Relaxed structures: BaLaCuS3

Films of BaLaCuS3 with (010) faces were cut to different thicknesses. Each has the bulk's composition, and bare surfaces. Indices refer to the conventional cell of the ordered crystal (P21/m). The in-plane lattice was held at the bulk's, and all atoms relaxed.

The (010) surface of BaLaCuS3 (P21/m), 4.1 Å film, relaxed in r2SCAN (VASP):
12
Lattice="8.8981 -0.0197 0 -1.8669 8.6503 0 0 0 15.0279" pbc="T T F"
S -0.231 7.927 5.758
S -0.306 2.87 6.501
Cu 1.762 8.416 6.635
Ba 5.709 7.576 6.691
La 0.567 5.544 6.822
S 4.096 1.908 7.389
S 2.935 6.723 7.639
La 6.464 3.087 8.206
Ba 1.323 1.054 8.337
Cu 5.269 0.214 8.393
S 7.337 5.761 8.527
S 7.262 0.704 9.27

The (010) surface of BaLaCuS3 (P21/m), 4.1 Å film, relaxed in PBEsol (VASP):
12
Lattice="8.7635 0.0012 0 -1.8186 8.5457 0 0 0 15.0279" pbc="T T F"
S -0.218 7.836 5.749
S -0.292 2.811 6.541
Cu 1.759 8.316 6.625
Ba 5.635 7.545 6.694
La 0.578 5.472 6.805
S 4.031 1.897 7.38
S 2.913 6.649 7.648
La 6.366 3.075 8.223
Ba 1.31 1.002 8.334
Cu 5.186 0.231 8.403
S 7.237 5.736 8.487
S 7.163 0.711 9.279

The (010) surface of BaLaCuS3 (P21/m), 6.1 Å film, relaxed in r2SCAN (VASP):
18
Lattice="8.8981 -0.0197 0 -1.8669 8.6503 0 0 0 17.0557" pbc="T T F"
S 4.89 0.993 6.16
S 0.389 3.684 6.483
Ba 5.337 7.433 6.539
La 6.749 2.984 6.577
S -0.528 7.73 6.576
Cu 1.649 8.053 6.923
Cu 5.165 0.66 8.528
S 7.504 1.101 8.528
Ba 1.651 1.645 8.528
S 6.107 4.911 8.528
La 0.204 5.781 8.528
S 2.892 6.851 8.528
Cu 1.649 8.053 10.133
La 6.749 2.984 10.479
Ba 5.337 7.433 10.517
S -0.528 7.73 10.48
S 0.389 3.684 10.573
S 4.89 0.993 10.896

The (010) surface of BaLaCuS3 (P21/m), 6.1 Å film, relaxed in PBEsol (VASP):
18
Lattice="8.7635 0.0012 0 -1.8186 8.5457 0 0 0 17.0557" pbc="T T F"
S 4.812 0.986 6.187
S 0.392 3.629 6.513
La 6.631 2.98 6.598
Ba 5.278 7.375 6.569
S -0.51 7.642 6.602
Cu 1.653 7.945 6.968
Cu 5.106 0.676 8.528
S 7.397 1.121 8.528
Ba 1.626 1.622 8.528
S 6.027 4.893 8.528
La 0.215 5.701 8.528
S 2.891 6.757 8.528
Cu 1.653 7.945 10.088
La 6.631 2.98 10.458
S 0.392 3.629 10.542
Ba 5.278 7.375 10.486
S -0.51 7.642 10.454
S 4.812 0.986 10.869

The (010) surface of BaLaCuS3 (P21/m), 8.1 Å film, relaxed in r2SCAN (VASP):
24
Lattice="8.8981 -0.0197 0 -1.8669 8.6503 0 0 0 19.0836" pbc="T T F"
S 4.896 0.938 6.169
S 0.422 3.615 6.382
S -0.423 7.68 6.483
La 6.756 2.84 6.737
Ba 5.374 7.366 6.721
Cu 1.756 7.961 6.926
Ba 1.779 1.591 8.196
La 0.271 5.696 8.275
S 6.285 4.902 8.496
Cu 5.198 0.654 8.629
S 7.528 1.015 8.691
S 2.88 6.886 8.662
S 4.151 1.744 10.422
S -0.496 7.616 10.392
Cu 1.833 7.977 10.454
S 0.746 3.729 10.587
La 6.761 2.935 10.809
Ba 5.252 7.04 10.888
Cu 5.275 0.67 12.157
La 0.276 5.79 12.347
Ba 1.657 1.265 12.363
S 7.454 0.951 12.6
S 6.609 5.015 12.701
S 2.135 7.692 12.915

The (010) surface of BaLaCuS3 (P21/m), 8.1 Å film, relaxed in PBEsol (VASP):
24
Lattice="8.7635 0.0012 0 -1.8186 8.5457 0 0 0 19.0836" pbc="T T F"
S 4.821 0.918 6.216
S 0.418 3.555 6.427
S -0.409 7.574 6.528
La 6.636 2.835 6.767
Ba 5.316 7.306 6.761
Cu 1.753 7.842 6.982
Ba 1.741 1.552 8.222
La 0.291 5.61 8.309
S 6.2 4.876 8.518
Cu 5.124 0.658 8.642
S 7.424 1.028 8.705
S 2.881 6.795 8.688
S 4.064 1.752 10.395
S -0.479 7.519 10.378
Cu 1.821 7.889 10.442
S 0.745 3.671 10.566
La 6.654 2.937 10.775
Ba 5.203 6.995 10.862
Cu 5.192 0.705 12.102
Ba 1.629 1.241 12.322
La 0.309 5.712 12.316
S 7.354 0.973 12.555
S 6.527 4.992 12.656
S 2.124 7.629 12.868
